Computed properties of BaSnS3 (C2/m)

BaSnS3 was built from BaSiSe3 (C2/m) by replacing Se by S, then replacing Si by Sn.

VASP relaxed the cell in HSE06, with PBE PAW potentials (S, Sn_d, Ba_sv_GW), a 520 eV cutoff, Gaussian smearing of 0.02 eV, 25% exact exchange screened at 0.2 1/Å, and energies, forces and stresses corrected to twice the k-points along each axis by r2SCAN's change. That geometry also served for the hybrid HSE12+SOC (our DFT code). A copy was also relaxed with r2SCAN (VASP).

Computing times, on virtual CPUs of a shared AMD EPYC server
Method | k-points | One run
HSE06 (VASP) | 2×2×3 | not given
r2SCAN (VASP) | 4×4×5 | not given
mBJ (VASP) | 4×4×5 | not given
mTASK (VASP) | 4×4×5 | not given
HSE12+SOC (our DFT code) | 2×2×3 | 3.2 min on 2 CPUs
One run is the wall time to compute the 10-atom cell from scratch, at fixed geometry with those k-points, plus any analysis of its bands, orbitals and charges, which differs between methods. Semilocal runs correct the energies, forces and stresses of HSE06 (VASP) for a coarse k-mesh, and a single run's time leaves them out.

The cell's proportions changed by 30% as it relaxed. The formation energy's elemental references include the S8 molecule. Optical values are for the mean permittivity over polarisations, from direct transitions, broadened by 0.1 eV or more, and lack excitons, local fields and phonons. They have a k-mesh of their own (6×6×8), which can leave them a few per cent off. For HSE12+SOC they come from the transitions of r2SCAN, all moved by the difference between the direct gaps, which can jump by a few tenths of an eV where that gap changes its k-point or its bands. For HSE06 they come from its own bands, often on a coarser mesh. The onset of absorption is not the band gap. In tests on known crystals, it was typically 23% too low in PBEsol and 8% too low in r2SCAN, but 9% too high with the hybrid HSE06. HSE12 is a refit of the screened hybrid HSE06, with more exact exchange. The HSE06 k-mesh is coarse, which can put its gap about 0.05 eV off.

The crystal is monoclinic (C2/m). Its primitive cell in POSCAR format:
BaSnS3
1.0
6.3951 -4.7981 0.2178
6.3951 4.7981 0.2178
-0.2712 0 4.7206
Sn S Ba
2 6 2
Direct
0.6801 0.3199 0
0.3199 0.6801 0
0.4 0.4 0.246
0.6 0.6 0.754
0.9303 0.3385 0.2469
0.0697 0.6615 0.7531
0.6615 0.0697 0.7531
0.3385 0.9303 0.2469
0.2181 0.2181 0.7514
0.7819 0.7819 0.2486

Property | Method and value
Band gap (eV) | HSE06 gives 2.89, r2SCAN gives 2.20, HSE12+SOC gives 3.19
Formation energy (eV/atom) | HSE06 gives −1.195, r2SCAN gives −1.297
Volume per atom (Å³) | HSE06 gives 29.03, r2SCAN gives 28.95
Onset of strong absorption (10 per μm), in eV | HSE06 gives 3.74, r2SCAN gives 3.04, HSE12+SOC gives 3.85

In HSE06 the gap is indirect; the valence edge is mainly S p; the conduction edge is mainly Sn s, S p and S s. Local-orbital WC in the program SIESTA disagrees on the band gap, giving 1.39 eV.

At 0 K, local-orbital WC in the program SIESTA finds no imaginary vibration at the zone centre.